Relaxed structures: ScVO3

Films of ScVO3 were cut with (0001) or (10-11) faces. Each has the bulk's composition, and bare surfaces. Indices refer to the conventional cell of the ordered crystal (R-3). On the hexagonal axes of the simpler crystal in which Sc and V aren't told apart, (0001) is of the type {0001}. The in-plane lattice was held at the bulk's, and all atoms relaxed.

ScVO3 (R-3), spin-polarized, relaxed in PBEsol:
{"group": "R-3", "cell": {"a": 5.136, "c": 13.977}, "sites": [["O", "18f", 0.0125, 0.3078, 0.2524], ["Sc", "6c", 0, 0, 0.141], ["V", "6c", 0, 0, 0.346]]}

The (0001) surface of ScVO3 (R-3), 9.3 Å film, spin-polarized, relaxed in r2SCAN:
20
Lattice="5.1784 0 0 -2.5892 4.4846 0 0 0 21.6014" pbc="T T F"
O -0.681 1.459 7.323
O 1.666 3.165 7.323
O -0.985 4.345 7.323
Sc 2.589 1.495 7.8
V 0 2.99 8.125
V 0 0 8.438
O 3.304 0.013 9.489
O 0.949 1.617 9.489
O 3.515 2.855 9.489
Sc 2.589 1.495 10.773
Sc 0 2.99 10.829
O -0.926 1.63 12.112
O 1.641 2.868 12.112
O -0.715 4.472 12.112
V 0 0 13.164
V 2.589 1.495 13.476
Sc 0 2.99 13.801
O 3.574 0.14 14.279
O 0.923 1.319 14.279
O 3.27 3.026 14.279

The (0001) surface of ScVO3 (R-3), 9.3 Å film, spin-polarized, relaxed in PBEsol:
20
Lattice="5.1361 0 0 -2.568 4.448 0 0 0 21.6014" pbc="T T F"
O -0.669 1.44 7.312
O 1.655 3.149 7.312
O -0.987 4.307 7.312
Sc 2.568 1.483 7.831
V 0 2.965 8.143
V 0 0 8.412
O 3.285 0.013 9.48
O 0.937 1.597 9.48
O 3.482 2.838 9.48
Sc 2.568 1.483 10.772
Sc 0 2.965 10.829
O -0.914 1.61 12.121
O 1.631 2.851 12.121
O -0.717 4.435 12.121
V 0 0 13.189
V 2.568 1.483 13.458
Sc 0 2.965 13.77
O 3.555 0.141 14.29
O 0.913 1.299 14.29
O 3.237 3.008 14.29

The (10-11) surface of ScVO3 (R-3), 8.5 Å film, spin-polarized, relaxed in r2SCAN:
20
Lattice="5.1784 0 0 -2.5892 4.9148 0 0 0 21.0071" pbc="T T F"
O 3.456 1.199 6.453
Sc 0.034 2.048 7.023
O 1.444 3.492 7.372
V 2.821 0.059 7.617
O 0.925 0.643 8.066
O -0.855 2.946 8.58
V 2.617 3.827 8.943
O 3.673 0.213 9.392
Sc 0.016 1.677 9.969
O 1.858 2.435 10.329
O -1.858 4.682 10.678
Sc 2.573 0.526 11.038
O 4.094 1.99 11.615
V 2.562 3.291 12.064
O 0.855 4.172 12.427
O 1.665 1.56 12.941
V -0.232 2.144 13.39
O -1.444 3.626 13.635
Sc 2.555 0.156 13.984
O 4.312 1.004 14.554

The (10-11) surface of ScVO3 (R-3), 8.5 Å film, spin-polarized, relaxed in PBEsol:
20
Lattice="5.1361 0 0 -2.568 4.8891 0 0 0 21.0071" pbc="T T F"
O 3.376 1.036 6.498
Sc -0.017 1.941 7.009
O 1.428 3.366 7.353
V 0.233 4.798 7.69
O 0.912 0.547 8.062
O -0.852 2.903 8.543
V 2.54 3.797 8.932
O 3.595 0.17 9.419
Sc 0.029 1.646 9.929
O 1.832 2.43 10.314
O -1.832 4.65 10.693
Sc 2.539 0.546 11.078
O -1.027 2.022 11.588
V 2.596 3.284 12.075
O 0.852 4.178 12.464
O 1.656 1.645 12.945
V -0.233 2.283 13.317
O -1.428 3.715 13.654
Sc 2.585 0.251 13.998
O 4.329 1.156 14.509
